Relaxed structures: Pd4Ag5

Films of Pd4Ag5 with (001) faces were cut to different thicknesses. Each has the bulk's composition, and bare surfaces. The in-plane lattice was held at the bulk's, and all atoms relaxed.

Pd4Ag5 (I4/mmm), relaxed in r2SCAN+D3(BJ):
{"group": "I4/mmm", "cell": {"a": 8.447, "c": 3.982}, "sites": [["Ag", "2a", 0, 0, 0], ["Ag", "8i", 0, 0.3307, 0], ["Pd", "8h", 0.167, 0.167, 0.5]]}

The (001) surface of Pd4Ag5 (I4/mmm), 4.0 Å film, relaxed in r2SCAN:
18
Lattice="8.5069 0 0 0 8.5069 0 0 0 14.9875" pbc="T T F"
Ag 4.253 4.253 6.389
Ag 4.253 1.403 6.455
Ag 1.403 4.253 6.455
Ag 7.103 4.253 6.455
Ag 4.253 7.103 6.455
Pd 1.387 1.387 6.629
Pd 7.12 1.387 6.629
Pd 1.387 7.12 6.629
Pd 7.12 7.12 6.629
Pd 2.866 2.866 8.359
Pd 5.641 2.866 8.359
Pd 2.866 5.641 8.359
Pd 5.641 5.641 8.359
Ag 2.85 0 8.533
Ag 5.657 0 8.533
Ag 0 2.85 8.533
Ag 0 5.657 8.533
Ag 0 0 8.598

The (001) surface of Pd4Ag5 (I4/mmm), 4.0 Å film, relaxed in PBEsol:
18
Lattice="8.4174 0 0 0 8.4174 0 0 0 14.9875" pbc="T T F"
Ag 4.209 4.209 6.354
Ag 4.209 1.381 6.457
Ag 1.381 4.209 6.457
Ag 7.036 4.209 6.457
Ag 4.209 7.036 6.457
Pd 1.361 1.361 6.658
Pd 7.056 1.361 6.658
Pd 1.361 7.056 6.658
Pd 7.056 7.056 6.658
Pd 2.848 2.848 8.33
Pd 5.57 2.848 8.33
Pd 2.848 5.57 8.33
Pd 5.57 5.57 8.33
Ag 2.827 0 8.531
Ag 5.59 0 8.531
Ag 0 2.827 8.531
Ag 0 5.59 8.531
Ag 0 0 8.634

The (001) surface of Pd4Ag5 (I4/mmm), 4.0 Å film, relaxed in r2SCAN+D3(BJ):
18
Lattice="8.447 0 0 0 8.447 0 0 0 14.9875" pbc="T T F"
Ag 4.224 1.395 6.446
Ag 1.395 4.224 6.446
Ag 4.224 4.224 6.385
Ag 7.052 4.224 6.446
Ag 4.224 7.052 6.446
Pd 1.38 1.38 6.618
Pd 7.067 1.38 6.618
Pd 1.38 7.067 6.618
Pd 7.067 7.067 6.618
Pd 2.844 2.844 8.369
Pd 5.603 2.844 8.369
Pd 2.844 5.603 8.369
Pd 5.603 5.603 8.369
Ag 2.829 0 8.542
Ag 5.618 0 8.542
Ag 0 2.829 8.542
Ag 0 5.618 8.542
Ag 0 0 8.602

The (001) surface of Pd4Ag5 (I4/mmm), 6.0 Å film, relaxed in r2SCAN:
27
Lattice="8.5069 0 0 0 8.5069 0 0 0 16.975" pbc="T T F"
Pd 1.418 1.418 6.533
Ag 4.253 1.431 6.478
Pd 7.089 1.418 6.533
Ag 1.431 4.253 6.478
Ag 7.076 4.253 6.478
Pd 1.418 7.089 6.533
Ag 4.253 7.076 6.478
Pd 7.089 7.089 6.533
Ag 4.253 4.253 6.57
Ag 0 0 8.487
Ag 2.815 0 8.487
Ag 5.692 0 8.487
Ag 0 2.815 8.487
Pd 2.816 2.816 8.487
Pd 5.691 2.816 8.487
Ag 0 5.692 8.487
Pd 2.816 5.691 8.487
Pd 5.691 5.691 8.487
Pd 1.418 1.418 10.442
Pd 7.089 1.418 10.442
Ag 4.253 4.253 10.405
Pd 1.418 7.089 10.442
Pd 7.089 7.089 10.442
Ag 4.253 1.431 10.497
Ag 1.431 4.253 10.497
Ag 7.076 4.253 10.497
Ag 4.253 7.076 10.497

The (001) surface of Pd4Ag5 (I4/mmm), 6.0 Å film, relaxed in PBEsol:
27
Lattice="8.4174 0 0 0 8.4174 0 0 0 16.975" pbc="T T F"
Ag 4.209 1.413 6.496
Ag 1.413 4.209 6.496
Ag 7.004 4.209 6.496
Ag 4.209 7.004 6.496
Pd 1.396 1.396 6.55
Pd 7.022 1.396 6.55
Ag 4.209 4.209 6.58
Pd 1.396 7.022 6.55
Pd 7.022 7.022 6.55
Ag 0 0 8.487
Ag 2.789 0 8.487
Ag 5.628 0 8.487
Ag 0 2.789 8.487
Pd 2.787 2.787 8.487
Pd 5.63 2.787 8.487
Ag 0 5.628 8.487
Pd 2.787 5.63 8.487
Pd 5.63 5.63 8.487
Pd 1.396 1.396 10.425
Pd 7.022 1.396 10.425
Ag 4.209 4.209 10.395
Pd 1.396 7.022 10.425
Pd 7.022 7.022 10.425
Ag 4.209 1.413 10.479
Ag 1.413 4.209 10.479
Ag 7.004 4.209 10.479
Ag 4.209 7.004 10.479

The (001) surface of Pd4Ag5 (I4/mmm), 6.0 Å film, relaxed in r2SCAN+D3(BJ):
27
Lattice="8.447 0 0 0 8.447 0 0 0 16.975" pbc="T T F"
Pd 1.407 1.407 6.523
Ag 4.224 1.419 6.467
Pd 7.04 1.407 6.523
Ag 1.419 4.224 6.467
Ag 7.028 4.224 6.467
Pd 1.407 7.04 6.523
Ag 4.224 7.028 6.467
Pd 7.04 7.04 6.523
Ag 4.224 4.224 6.557
Ag 0 0 8.487
Ag 2.797 0 8.487
Ag 5.65 0 8.487
Ag 0 2.797 8.487
Pd 2.797 2.797 8.487
Pd 5.65 2.797 8.487
Pd 2.797 5.65 8.487
Pd 5.65 5.65 8.487
Ag 0 5.65 8.487
Ag 4.224 4.224 10.418
Pd 1.407 1.407 10.452
Ag 4.224 1.419 10.508
Pd 7.04 1.407 10.452
Ag 1.419 4.224 10.508
Ag 7.028 4.224 10.508
Pd 1.407 7.04 10.452
Ag 4.224 7.028 10.508
Pd 7.04 7.04 10.452

The (001) surface of Pd4Ag5 (I4/mmm), 7.9 Å film, relaxed in r2SCAN:
36
Lattice="8.5069 0 0 0 8.5069 0 0 0 18.9624" pbc="T T F"
Pd 1.399 1.399 6.54
Ag 4.253 1.421 6.455
Pd 7.108 1.399 6.54
Ag 1.421 4.253 6.455
Ag 4.253 4.253 6.506
Ag 7.086 4.253 6.455
Pd 1.399 7.108 6.54
Ag 4.253 7.086 6.455
Pd 7.108 7.108 6.54
Pd 2.823 2.823 8.437
Pd 5.684 2.823 8.437
Pd 2.823 5.684 8.437
Pd 5.684 5.684 8.437
Ag 0 0 8.544
Ag 2.81 0 8.487
Ag 5.697 0 8.487
Ag 0 2.81 8.487
Ag 0 5.697 8.487
Ag 4.253 4.253 10.419
Pd 1.431 1.431 10.525
Ag 4.253 1.444 10.475
Pd 7.076 1.431 10.525
Ag 1.444 4.253 10.475
Ag 7.063 4.253 10.475
Pd 1.431 7.076 10.525
Ag 4.253 7.063 10.475
Pd 7.076 7.076 10.525
Pd 2.855 2.855 12.423
Pd 5.652 2.855 12.423
Pd 2.855 5.652 12.423
Pd 5.652 5.652 12.423
Ag 0 0 12.456
Ag 2.833 0 12.507
Ag 5.674 0 12.507
Ag 0 2.833 12.507
Ag 0 5.674 12.507

The (001) surface of Pd4Ag5 (I4/mmm), 7.9 Å film, relaxed in PBEsol:
36
Lattice="8.4174 0 0 0 8.4174 0 0 0 18.9624" pbc="T T F"
Ag 4.209 1.405 6.49
Ag 1.405 4.209 6.49
Ag 4.209 4.209 6.531
Ag 7.013 4.209 6.49
Ag 4.209 7.013 6.49
Pd 1.379 1.379 6.574
Pd 7.038 1.379 6.574
Pd 1.379 7.038 6.574
Pd 7.038 7.038 6.574
Pd 2.793 2.793 8.448
Pd 5.624 2.793 8.448
Pd 2.793 5.624 8.448
Pd 5.624 5.624 8.448
Ag 2.784 0 8.498
Ag 5.633 0 8.498
Ag 0 2.784 8.498
Ag 0 5.633 8.498
Ag 0 0 8.56
Ag 4.209 4.209 10.403
Pd 1.415 1.415 10.515
Ag 4.209 1.424 10.464
Pd 7.002 1.415 10.515
Ag 1.424 4.209 10.464
Ag 6.993 4.209 10.464
Pd 1.415 7.002 10.515
Ag 4.209 6.993 10.464
Pd 7.002 7.002 10.515
Ag 0 0 12.432
Pd 2.83 2.83 12.388
Pd 5.588 2.83 12.388
Pd 2.83 5.588 12.388
Pd 5.588 5.588 12.388
Ag 2.804 0 12.473
Ag 5.613 0 12.473
Ag 0 2.804 12.473
Ag 0 5.613 12.473

The (001) surface of Pd4Ag5 (I4/mmm), 7.9 Å film, relaxed in r2SCAN+D3(BJ):
36
Lattice="8.447 0 0 0 8.447 0 0 0 18.9624" pbc="T T F"
Ag 4.224 1.411 6.449
Ag 1.411 4.224 6.449
Ag 7.036 4.224 6.449
Ag 4.224 7.036 6.449
Pd 1.391 1.391 6.533
Pd 7.057 1.391 6.533
Ag 4.224 4.224 6.499
Pd 1.391 7.057 6.533
Pd 7.057 7.057 6.533
Pd 2.804 2.804 8.44
Pd 5.643 2.804 8.44
Pd 2.804 5.643 8.44
Pd 5.643 5.643 8.44
Ag 0 0 8.541
Ag 2.792 0 8.487
Ag 5.655 0 8.487
Ag 0 2.792 8.487
Ag 0 5.655 8.487
Ag 4.224 4.224 10.422
Pd 1.42 1.42 10.523
Ag 4.224 1.431 10.475
Pd 7.027 1.42 10.523
Ag 1.431 4.224 10.475
Ag 7.016 4.224 10.475
Pd 1.42 7.027 10.523
Ag 4.224 7.016 10.475
Pd 7.027 7.027 10.523
Pd 2.833 2.833 12.429
Pd 5.614 2.833 12.429
Pd 2.833 5.614 12.429
Pd 5.614 5.614 12.429
Ag 0 0 12.463
Ag 2.813 0 12.513
Ag 5.634 0 12.513
Ag 0 2.813 12.513
Ag 0 5.634 12.513
